Relaxed structures: Ga2Se3

In Ga2Se3, one Se atom in 24 (3-fold site) was replaced by Cl, Sb or Bi. All runs used one cell of 40 atoms, in which the atoms and the lattice relaxed.

Ga2Se3 (I41md), relaxed in r2SCAN:
{"group": "I4_1md", "cell": {"a": 7.122, "c": 11.106}, "sites": [["Ga", "8b", 0, 0.2327, 0], ["Se", "4a", 0, 0, 0.6246], ["Se", "8b", 0, 0.2474, 0.2176]]}

Cl substituting for Se (3-fold site) in Ga2Se3 (I41md), 1 in 24, relaxed in r2SCAN:
40
Lattice="-7.1601 -7.117 0.0298 -7.1601 7.117 -0.0298 7.1601 0.0471 -11.0752" pbc="T T T"
Ga -0.015 -5.48 -11.009
Ga 0.015 1.637 -11.038
Se -3.58 3.521 -9.707
Se -3.58 -3.547 -9.643
Se 0.006 -1.743 -8.668
Se -0.006 5.374 -8.698
Se -0.009 -5.366 -8.601
Se 0.009 1.751 -8.631
Ga -1.649 -3.544 -8.278
Ga 1.66 -3.549 -8.297
Ga -1.66 3.568 -8.327
Ga 1.649 3.573 -8.307
Se -3.58 0.059 -6.957
Se 3.58 0.059 -6.917
Se -5.396 3.618 -5.9
Se -1.764 3.618 -5.9
Se -5.402 -3.513 -5.838
Se -1.759 -3.513 -5.838
Ga -3.58 -1.906 -5.684
Ga -3.58 1.982 -5.569
Ga -3.58 5.263 -5.571
Ga -3.58 -5.167 -5.471
Se -7.191 0.024 -4.188
Se 0.031 0.024 -4.188
Cl -3.58 -1.631 -3.322
Se -3.58 5.354 -3.156
Se -3.58 -5.232 -3.051
Se -3.58 1.852 -3.123
Ga -12.378 0.05 -2.766
Ga -9.103 0.05 -2.766
Ga -5.372 0.231 -2.733
Ga -1.789 0.231 -2.733
Se -7.223 -3.659 -1.379
Se -7.097 3.458 -1.409
Se -5.341 -0.095 -0.358
Se -1.819 -0.095 -0.358
Se -12.516 -0.026 -0.349
Se -8.964 -0.026 -0.349
Ga -7.197 -1.724 -0.015
Ga -7.123 5.393 -0.045

Cl substituting for Se (3-fold site) in Ga2Se3 (I41md), 1 in 24, relaxed in PBEsol:
40
Lattice="-7.0932 -7.056 0.0414 -7.0932 7.056 -0.0414 7.0932 0.0652 -10.9779" pbc="T T T"
Ga -0.032 -5.445 -10.888
Ga 0.032 1.611 -10.93
Se -3.547 3.451 -9.667
Se -3.547 -3.505 -9.582
Se 0.014 -1.702 -8.585
Se -0.014 5.355 -8.626
Se -0.02 -5.347 -8.481
Se 0.02 1.709 -8.523
Ga -1.645 3.53 -8.265
Ga -1.635 -3.501 -8.193
Ga 1.645 -3.526 -8.223
Ga 1.635 3.555 -8.234
Se -3.547 0.1 -6.939
Se 3.547 0.096 -6.897
Se -5.377 -3.449 -5.754
Se -1.716 -3.449 -5.754
Se -5.372 3.615 -5.839
Se -1.721 3.615 -5.839
Ga -3.547 -1.852 -5.647
Ga -3.547 1.994 -5.511
Ga -3.547 5.252 -5.547
Ga -3.547 -5.092 -5.407
Se -7.12 0.051 -4.188
Se 0.027 0.051 -4.188
Cl -3.547 -1.576 -3.285
Se -3.547 1.902 -3.063
Se -3.547 5.31 -3.134
Se -3.547 -5.139 -2.987
Ga -12.267 0.074 -2.742
Ga -9.012 0.074 -2.742
Ga -5.321 0.26 -2.704
Ga -1.772 0.26 -2.704
Se -7.196 -3.675 -1.398
Se -6.99 3.381 -1.439
Se -5.263 -0.138 -0.34
Se -1.83 -0.138 -0.34
Se -12.373 -0.038 -0.325
Se -8.906 -0.038 -0.325
Ga -7.043 5.314 -0.071
Ga -7.144 -1.742 -0.029

Cl substituting for Se (3-fold site) in Ga2Se3 (I41md), 1 in 24, relaxed in r2SCAN+rVV10:
40
Lattice="-7.1057 -7.0649 0.0342 -7.1057 7.0649 -0.0342 7.1057 0.0544 -10.8865" pbc="T T T"
Ga 0.025 1.63 -10.852
Ga -0.025 -5.435 -10.818
Se -3.553 3.493 -9.595
Se -3.553 -3.526 -9.52
Se 0.006 -1.71 -8.494
Se 0.014 1.73 -8.453
Se -0.006 5.355 -8.529
Se -0.014 -5.335 -8.419
Ga 1.649 -3.519 -8.16
Ga -1.649 3.546 -8.194
Ga 1.64 3.557 -8.167
Ga -1.64 -3.508 -8.133
Se -3.553 0.067 -6.884
Se 3.553 0.068 -6.85
Se -5.369 3.6 -5.776
Se -1.736 3.6 -5.776
Se -5.374 -3.475 -5.701
Se -1.732 -3.475 -5.701
Ga -3.553 -1.878 -5.585
Ga -3.553 1.973 -5.475
Ga -3.553 5.237 -5.487
Ga -3.553 -5.124 -5.376
Se -7.136 0.009 -4.17
Se 0.031 0.009 -4.17
Cl -3.553 -1.612 -3.224
Se -3.553 5.311 -3.081
Se -3.553 -5.17 -2.964
Se -3.553 1.863 -3.038
Ga -12.289 0.059 -2.724
Ga -9.028 0.059 -2.724
Ga -5.334 0.236 -2.696
Ga -1.772 0.236 -2.696
Se -7.177 -3.642 -1.402
Se -7.035 3.423 -1.436
Se -5.283 -0.109 -0.331
Se -1.822 -0.109 -0.331
Se -12.408 -0.024 -0.316
Se -8.909 -0.024 -0.316
Ga -7.064 5.345 -0.056
Ga -7.148 -1.72 -0.022

Sb substituting for Se (3-fold site) in Ga2Se3 (I41md), 1 in 24, relaxed in r2SCAN:
40
Lattice="-7.2062 -7.0391 -0.0597 -7.2062 7.0391 0.0597 7.2062 -0.0929 -11.2584" pbc="T T T"
Ga 0.075 -5.431 -11.298
Ga 0.027 -1.663 -11.226
Ga -0.075 1.608 -11.238
Ga -0.027 5.376 -11.167
Se -3.603 -3.649 -9.903
Se -3.603 3.553 -9.755
Se 0.056 -5.36 -8.882
Se -0.032 -1.794 -8.819
Se -0.056 1.679 -8.822
Se 0.032 5.245 -8.759
Ga -1.681 -3.624 -8.52
Ga 1.681 3.415 -8.46
Ga 1.676 -3.546 -8.445
Ga -1.676 3.493 -8.385
Se -3.603 -0.085 -7.132
Se 3.603 -0.104 -7.038
Se -5.42 -3.624 -6.116
Se -1.786 -3.624 -6.116
Se -5.416 3.43 -5.962
Se -1.79 3.43 -5.962
Ga -3.603 -5.224 -5.742
Ga -3.603 -1.95 -5.667
Ga -3.603 1.762 -5.683
Ga -3.603 5.057 -5.566
Se -7.273 0.062 -4.183
Se 0.067 0.062 -4.183
Se -3.603 -5.289 -3.289
Se -3.603 1.593 -3.261
Sb -3.603 -2.027 -3.063
Se -3.603 5.194 -3.127
Ga -5.395 -0.114 -2.765
Ga -1.811 -0.114 -2.765
Ga -12.484 -0.045 -2.777
Ga -9.135 -0.045 -2.777
Se -7.125 -3.43 -1.415
Se -7.288 3.61 -1.355
Se -12.569 0.008 -0.365
Se -9.05 0.008 -0.365
Se -5.433 0.127 -0.346
Se -1.773 0.127 -0.346

Sb substituting for Se (3-fold site) in Ga2Se3 (I41md), 1 in 24, relaxed in PBEsol:
40
Lattice="-7.1522 -6.966 -0.0601 -7.1522 6.966 0.0601 7.1522 -0.0931 -11.1871" pbc="T T T"
Ga 0.052 -1.638 -11.152
Ga -0.052 5.328 -11.092
Se -3.576 -3.631 -9.863
Se -3.576 3.544 -9.72
Se 0.064 -5.326 -8.819
Se -0.064 1.64 -8.759
Se -0.035 -1.747 -8.745
Se 0.035 5.219 -8.685
Ga -1.668 -3.589 -8.464
Ga 1.667 -3.501 -8.39
Ga 1.668 3.377 -8.404
Ga -1.667 3.465 -8.329
Se -3.576 -0.102 -7.116
Se 3.576 -0.111 -7.03
Se -5.405 -3.591 -6.059
Se -1.747 -3.591 -6.059
Se -5.401 3.385 -5.909
Se -1.751 3.385 -5.909
Ga -3.576 -5.178 -5.706
Ga -3.576 1.734 -5.656
Ga -3.576 -1.934 -5.611
Ga -3.576 4.996 -5.534
Se -7.22 0.067 -4.185
Se 0.068 0.067 -4.185
Se -3.576 -5.22 -3.253
Se -3.576 1.597 -3.234
Se -3.576 5.098 -3.097
Sb -3.576 -2.047 -3.006
Ga -12.394 -0.061 -2.757
Ga -9.062 -0.061 -2.757
Ga -5.355 -0.116 -2.751
Ga -1.797 -0.116 -2.751
Se -6.988 -3.378 -1.441
Se -7.317 3.588 -1.381
Se -12.451 -0.01 -0.347
Se -9.005 -0.01 -0.347
Se -5.367 0.161 -0.335
Se -1.785 0.161 -0.335
Ga -7.056 -5.271 -0.048
Ga -7.248 1.695 0.012

Sb substituting for Se (3-fold site) in Ga2Se3 (I41md), 1 in 24, relaxed in r2SCAN+rVV10:
40
Lattice="-7.1557 -6.9871 -0.0577 -7.1557 6.9871 0.0577 7.1557 -0.0903 -11.0994" pbc="T T T"
Ga 0.032 -1.648 -11.07
Ga -0.032 5.339 -11.012
Se -3.578 -3.613 -9.8
Se -3.578 3.526 -9.657
Se 0.055 -5.33 -8.735
Se -0.031 -1.762 -8.67
Se -0.055 1.657 -8.677
Se 0.031 5.225 -8.613
Ga -1.671 -3.591 -8.4
Ga 1.666 -3.515 -8.326
Ga 1.671 3.396 -8.342
Ga -1.666 3.472 -8.269
Se -3.578 -0.089 -7.065
Se 3.578 -0.105 -6.983
Se -5.396 -3.596 -6.004
Se -1.759 -3.596 -6.004
Se -5.393 3.406 -5.855
Se -1.762 3.406 -5.855
Ga -3.578 -5.188 -5.665
Ga -3.578 -1.93 -5.572
Ga -3.578 1.749 -5.607
Ga -3.578 5.022 -5.491
Se -7.222 0.056 -4.169
Se 0.067 0.056 -4.169
Se -3.578 -5.245 -3.222
Se -3.578 1.598 -3.193
Se -3.578 5.133 -3.061
Sb -3.578 -2.035 -2.977
Ga -12.401 -0.053 -2.742
Ga -9.066 -0.053 -2.742
Ga -5.357 -0.114 -2.737
Ga -1.799 -0.114 -2.737
Se -7.083 -3.402 -1.436
Se -7.229 3.586 -1.379
Se -12.469 0.008 -0.34
Se -8.998 0.008 -0.34
Se -5.378 0.131 -0.324
Se -1.778 0.131 -0.324
Ga -7.082 -5.294 -0.043
Ga -7.229 1.693 0.015

Bi substituting for Se (3-fold site) in Ga2Se3 (I41md), 1 in 24, relaxed in r2SCAN:
40
Lattice="-7.2194 -7.0499 -0.0694 -7.2194 7.0499 0.0694 7.2194 -0.108 -11.262" pbc="T T T"
Ga 0.092 -5.444 -11.309
Ga 0.036 -1.667 -11.23
Ga -0.092 1.605 -11.239
Ga -0.036 5.383 -11.161
Se -3.61 -3.673 -9.914
Se -3.61 3.558 -9.748
Se 0.063 -5.373 -8.894
Se -0.033 -1.807 -8.824
Se -0.063 1.677 -8.824
Se 0.033 5.243 -8.755
Ga -1.685 -3.639 -8.531
Ga 1.678 -3.556 -8.451
Ga 1.685 3.411 -8.462
Ga -1.678 3.493 -8.382
Se -3.61 -0.107 -7.117
Se 3.61 -0.124 -7.054
Se -5.427 -3.647 -6.13
Se -1.792 -3.647 -6.13
Se -5.423 3.424 -5.959
Se -1.796 3.424 -5.959
Ga -3.61 -5.247 -5.778
Ga -3.61 1.753 -5.687
Ga -3.61 -1.964 -5.632
Ga -3.61 5.052 -5.565
Se -7.301 0.085 -4.198
Se 0.082 0.085 -4.198
Se -3.61 -5.332 -3.321
Se -3.61 1.573 -3.266
Se -3.61 5.186 -3.124
Bi -3.61 -2.127 -2.944
Ga -12.505 -0.065 -2.784
Ga -9.153 -0.065 -2.784
Ga -5.428 -0.103 -2.779
Ga -1.792 -0.103 -2.779
Se -7.11 -3.421 -1.416
Se -7.328 3.629 -1.346
Se -12.591 0.004 -0.372
Se -9.067 0.004 -0.372
Se -5.455 0.153 -0.352
Se -1.764 0.153 -0.352

Bi substituting for Se (3-fold site) in Ga2Se3 (I41md), 1 in 24, relaxed in PBEsol:
40
Lattice="-7.1647 -6.9813 -0.0676 -7.1647 6.9813 0.0676 7.1647 -0.1049 -11.1818" pbc="T T T"
Ga 0.064 -1.637 -11.147
Ga -0.064 5.344 -11.079
Se -3.582 -3.649 -9.864
Se -3.582 3.548 -9.713
Se 0.068 -5.337 -8.821
Se -0.068 1.644 -8.754
Se -0.033 -1.755 -8.741
Se 0.033 5.226 -8.674
Ga -1.671 -3.598 -8.465
Ga 1.67 -3.511 -8.391
Ga 1.671 3.383 -8.397
Ga -1.67 3.47 -8.324
Se -3.582 -0.13 -7.082
Se 3.582 -0.13 -7.042
Se -5.412 -3.615 -6.062
Se -1.753 -3.615 -6.062
Se -5.407 3.383 -5.904
Se -1.758 3.383 -5.904
Ga -3.582 -5.203 -5.738
Ga -3.582 1.729 -5.655
Ga -3.582 -1.951 -5.552
Ga -3.582 4.996 -5.531
Se -7.249 0.092 -4.206
Se 0.084 0.092 -4.206
Se -3.582 -5.275 -3.282
Se -3.582 1.582 -3.235
Se -3.582 5.095 -3.093
Bi -3.582 -2.149 -2.86
Ga -12.419 -0.083 -2.764
Ga -9.075 -0.083 -2.764
Ga -5.385 -0.107 -2.774
Ga -1.78 -0.107 -2.774
Se -6.968 -3.37 -1.438
Se -7.361 3.611 -1.371
Se -12.475 -0.015 -0.354
Se -9.019 -0.015 -0.354
Se -5.388 0.19 -0.349
Se -1.777 0.19 -0.349
Ga -7.053 -5.273 -0.053
Ga -7.277 1.709 0.014

Bi substituting for Se (3-fold site) in Ga2Se3 (I41md), 1 in 24, relaxed in r2SCAN+rVV10:
40
Lattice="-7.1672 -7.0003 -0.0633 -7.1672 7.0003 0.0633 7.1672 -0.0993 -11.0886" pbc="T T T"
Ga 0.039 -1.645 -11.059
Ga -0.039 5.355 -10.996
Se -3.584 -3.626 -9.794
Se -3.584 3.531 -9.644
Se 0.058 -5.336 -8.731
Se -0.029 -1.767 -8.661
Se -0.058 1.664 -8.668
Se 0.029 5.233 -8.598
Ga -1.674 -3.596 -8.395
Ga 1.667 -3.522 -8.322
Ga 1.674 3.405 -8.331
Ga -1.667 3.478 -8.258
Se -3.584 -0.113 -7.034
Se 3.584 -0.12 -6.99
Se -5.402 -3.613 -6.001
Se -1.765 -3.613 -6.001
Se -5.399 3.405 -5.846
Se -1.768 3.405 -5.846
Ga -3.584 -5.207 -5.69
Ga -3.584 1.745 -5.605
Ga -3.584 -1.94 -5.513
Ga -3.584 5.023 -5.485
Se -7.251 0.076 -4.188
Se 0.084 0.076 -4.188
Se -3.584 -5.294 -3.247
Se -3.584 1.58 -3.195
Se -3.584 5.128 -3.054
Bi -3.584 -2.14 -2.83
Ga -5.385 -0.106 -2.76
Ga -1.782 -0.106 -2.76
Ga -12.421 -0.075 -2.746
Ga -9.08 -0.075 -2.746
Se -7.078 -3.394 -1.435
Se -7.257 3.606 -1.372
Se -12.489 0.009 -0.344
Se -9.012 0.009 -0.344
Se -5.397 0.155 -0.336
Se -1.77 0.155 -0.336
Ga -7.082 -5.294 -0.049
Ga -7.253 1.706 0.015
